Relaxed structures: Pd2Sn3

In Pd2Sn3, every Sn atom was replaced by Al, Ga, Ge or In. Each began in the structure of Pd2Sn3, and the atoms and the lattice relaxed within its symmetry.

Pd2Sn3 (P63/mmc), relaxed in rMS-RPBEl (VASP):
{"group": "P6_3/mmc", "cell": {"a": 4.343, "c": 13.108}, "sites": [["Pd", "4f", "1/3", "2/3", 0.1448], ["Sn", "2b", 0, 0, 0.25], ["Sn", "4f", "1/3", "2/3", 0.5695]]}

Pd2Sn3 (P63/mmc), relaxed in rev-vdW-DF2 (CP2K):
{"group": "P6_3/mmc", "cell": {"a": 4.438, "c": 13.381}, "sites": [["Pd", "4f", "1/3", "2/3", 0.1458], ["Sn", "2b", 0, 0, 0.25], ["Sn", "4f", "1/3", "2/3", 0.5703]]}

Pd2Al3 (P63/mmc), unstable to distortion according to a learned potential, relaxed in r2SCAN (our DFT code):
{"group": "P6_3/mmc", "cell": {"a": 3.885, "c": 12.98}, "sites": [["Al", "2b", 0, 0, 0.25], ["Al", "4f", "1/3", "2/3", 0.5608], ["Pd", "4f", "1/3", "2/3", 0.1425]]}

Pd2Al3 (P63/mmc), unstable to distortion according to a learned potential, relaxed in rMS-RPBEl (VASP):
{"group": "P6_3/mmc", "cell": {"a": 3.9, "c": 12.99}, "sites": [["Al", "2b", 0, 0, 0.25], ["Al", "4f", "1/3", "2/3", 0.5614], ["Pd", "4f", "1/3", "2/3", 0.143]]}

Pd2Al3 (P63/mmc), unstable to distortion according to a learned potential, relaxed in HSE06 (our DFT code):
{"group": "P6_3/mmc", "cell": {"a": 3.846, "c": 13.205}, "sites": [["Al", "2b", 0, 0, 0.25], ["Al", "4f", "1/3", "2/3", 0.56], ["Pd", "4f", "1/3", "2/3", 0.1431]]}

Pd2Al3 (P63/mmc), unstable to distortion according to a learned potential, relaxed in rev-vdW-DF2 (CP2K):
{"group": "P6_3/mmc", "cell": {"a": 3.908, "c": 13.075}, "sites": [["Al", "2b", 0, 0, 0.25], ["Al", "4f", "1/3", "2/3", 0.5606], ["Pd", "4f", "1/3", "2/3", 0.1425]]}

Pd2Ga3 (P63/mmc), unstable to distortion according to a learned potential, relaxed in PBEsol (our DFT code):
{"group": "P6_3/mmc", "cell": {"a": 3.79, "c": 13.485}, "sites": [["Ga", "2b", 0, 0, 0.25], ["Ga", "4f", "1/3", "2/3", 0.5557], ["Pd", "4f", "1/3", "2/3", 0.1464]]}

Pd2Ga3 (P63/mmc), unstable to distortion according to a learned potential, relaxed in rMS-RPBEl (VASP):
{"group": "P6_3/mmc", "cell": {"a": 3.832, "c": 13.471}, "sites": [["Ga", "2b", 0, 0, 0.25], ["Ga", "4f", "1/3", "2/3", 0.5564], ["Pd", "4f", "1/3", "2/3", 0.146]]}

Pd2Ga3 (P63/mmc), unstable to distortion according to a learned potential, relaxed in HSE06 (our DFT code):
{"group": "P6_3/mmc", "cell": {"a": 3.802, "c": 13.702}, "sites": [["Ga", "2b", 0, 0, 0.25], ["Ga", "4f", "1/3", "2/3", 0.5562], ["Pd", "4f", "1/3", "2/3", 0.1461]]}

Pd2Ga3 (P63/mmc), unstable to distortion according to a learned potential, relaxed in rev-vdW-DF2 (CP2K):
{"group": "P6_3/mmc", "cell": {"a": 3.845, "c": 13.697}, "sites": [["Ga", "2b", 0, 0, 0.25], ["Ga", "4f", "1/3", "2/3", 0.5565], ["Pd", "4f", "1/3", "2/3", 0.1467]]}

Pd2Ge3 (P63/mmc), relaxed in rMS-RPBEl (VASP):
{"group": "P6_3/mmc", "cell": {"a": 4.02, "c": 12.486}, "sites": [["Ge", "2b", 0, 0, 0.25], ["Ge", "4f", "1/3", "2/3", 0.5633], ["Pd", "4f", "1/3", "2/3", 0.143]]}

Pd2Ge3 (P63/mmc), relaxed in HSE06 (our DFT code):
{"group": "P6_3/mmc", "cell": {"a": 4.004, "c": 12.599}, "sites": [["Ge", "2b", 0, 0, 0.25], ["Ge", "4f", "1/3", "2/3", 0.562], ["Pd", "4f", "1/3", "2/3", 0.1433]]}

Pd2Ge3 (P63/mmc), relaxed in rev-vdW-DF2 (CP2K):
{"group": "P6_3/mmc", "cell": {"a": 4.089, "c": 12.763}, "sites": [["Ge", "2b", 0, 0, 0.25], ["Ge", "4f", "1/3", "2/3", 0.5649], ["Pd", "4f", "1/3", "2/3", 0.1436]]}

Pd2In3 (P63/mmc), relaxed in r2SCAN (our DFT code):
{"group": "P6_3/mmc", "cell": {"a": 4.396, "c": 12.77}, "sites": [["In", "2b", 0, 0, 0.25], ["In", "4f", "1/3", "2/3", 0.5734], ["Pd", "4f", "1/3", "2/3", 0.1432]]}

Pd2In3 (P63/mmc), relaxed in PBEsol (our DFT code):
{"group": "P6_3/mmc", "cell": {"a": 4.369, "c": 12.678}, "sites": [["In", "2b", 0, 0, 0.25], ["In", "4f", "1/3", "2/3", 0.5735], ["Pd", "4f", "1/3", "2/3", 0.1436]]}

Pd2In3 (P63/mmc), relaxed in rMS-RPBEl (VASP):
{"group": "P6_3/mmc", "cell": {"a": 4.46, "c": 12.427}, "sites": [["In", "2b", 0, 0, 0.25], ["In", "4f", "1/3", "2/3", 0.578], ["Pd", "4f", "1/3", "2/3", 0.1421]]}

Pd2In3 (P63/mmc), relaxed in HSE06 (our DFT code):
{"group": "P6_3/mmc", "cell": {"a": 4.472, "c": 12.341}, "sites": [["In", "2b", 0, 0, 0.25], ["In", "4f", "1/3", "2/3", 0.5802], ["Pd", "4f", "1/3", "2/3", 0.1409]]}

Pd2In3 (P63/mmc), relaxed in rev-vdW-DF2 (CP2K):
{"group": "P6_3/mmc", "cell": {"a": 4.385, "c": 13.249}, "sites": [["In", "2b", 0, 0, 0.25], ["In", "4f", "1/3", "2/3", 0.5703], ["Pd", "4f", "1/3", "2/3", 0.1454]]}

Pd2Ga3 (P63/mmc), held on the lattice of Pd2Sn3, relaxed in r2SCAN (our DFT code):
{"group": "P6_3/mmc", "cell": {"a": 4.351, "c": 13.127}, "sites": [["Ga", "2b", 0, 0, 0.25], ["Ga", "4f", "1/3", "2/3", 0.5671], ["Pd", "4f", "1/3", "2/3", 0.1379]]}

Pd2Ga3 (P63/mmc), held on the lattice of Pd2Sn3, relaxed in PBEsol (our DFT code):
{"group": "P6_3/mmc", "cell": {"a": 4.328, "c": 13.036}, "sites": [["Ga", "2b", 0, 0, 0.25], ["Ga", "4f", "1/3", "2/3", 0.5689], ["Pd", "4f", "1/3", "2/3", 0.1391]]}

Pd2Ga3 (P63/mmc), held on the lattice of Pd2Sn3, relaxed in rMS-RPBEl (VASP):
{"group": "P6_3/mmc", "cell": {"a": 4.343, "c": 13.104}, "sites": [["Ga", "2b", 0, 0, 0.25], ["Ga", "4f", "1/3", "2/3", 0.5669], ["Pd", "4f", "1/3", "2/3", 0.1388]]}

Pd2Ga3 (P63/mmc), held on the lattice of Pd2Sn3, relaxed in HSE06 (our DFT code):
{"group": "P6_3/mmc", "cell": {"a": 4.34, "c": 13.112}, "sites": [["Ga", "2b", 0, 0, 0.25], ["Ga", "4f", "1/3", "2/3", 0.5694], ["Pd", "4f", "1/3", "2/3", 0.1383]]}

Pd2Ga3 (P63/mmc), held on the lattice of Pd2Sn3, relaxed in rev-vdW-DF2 (CP2K):
{"group": "P6_3/mmc", "cell": {"a": 4.438, "c": 13.384}, "sites": [["Ga", "2b", 0, 0, 0.25], ["Ga", "4f", "1/3", "2/3", 0.5704], ["Pd", "4f", "1/3", "2/3", 0.1382]]}
